Relaxed structures: SrAgAs

In SrAgAs, every Sr atom was replaced by Ca or Ba. Each began in the structure of SrAgAs, and the atoms and the lattice relaxed within its symmetry.

SrAgAs (P63/mmc), relaxed in LDA (VASP):
{"group": "P6_3/mmc", "cell": {"a": 4.443, "c": 8.172}, "sites": [["Ag", "2d", "1/3", "2/3", 0.75], ["As", "2c", "1/3", "2/3", 0.25], ["Sr", "2a", 0, 0, 0]]}

CaAgAs (P63/mmc), relaxed in LDA (VASP):
{"group": "P6_3/mmc", "cell": {"a": 4.377, "c": 7.539}, "sites": [["Ag", "2d", "1/3", "2/3", 0.75], ["As", "2c", "1/3", "2/3", 0.25], ["Ca", "2a", 0, 0, 0]]}

CaAgAs (P63/mmc), relaxed in PBE+D3(BJ) (GPAW):
{"group": "P6_3/mmc", "cell": {"a": 4.447, "c": 7.562}, "sites": [["Ag", "2d", "1/3", "2/3", 0.75], ["As", "2c", "1/3", "2/3", 0.25], ["Ca", "2a", 0, 0, 0]]}

BaAgAs (P63/mmc), relaxed in LDA (VASP):
{"group": "P6_3/mmc", "cell": {"a": 4.517, "c": 8.781}, "sites": [["Ag", "2d", "1/3", "2/3", 0.75], ["As", "2c", "1/3", "2/3", 0.25], ["Ba", "2a", 0, 0, 0]]}

CaAgAs (P63/mmc), held on the lattice of SrAgAs, relaxed in LDA (VASP):
{"group": "P6_3/mmc", "cell": {"a": 4.444, "c": 8.17}, "sites": [["Ag", "2d", "1/3", "2/3", 0.75], ["As", "2c", "1/3", "2/3", 0.25], ["Ca", "2a", 0, 0, 0]]}

CaAgAs (P63/mmc), held on the lattice of SrAgAs, relaxed in PBE+D3(BJ) (GPAW):
{"group": "P6_3/mmc", "cell": {"a": 4.521, "c": 8.209}, "sites": [["Ag", "2d", "1/3", "2/3", 0.75], ["As", "2c", "1/3", "2/3", 0.25], ["Ca", "2a", 0, 0, 0]]}
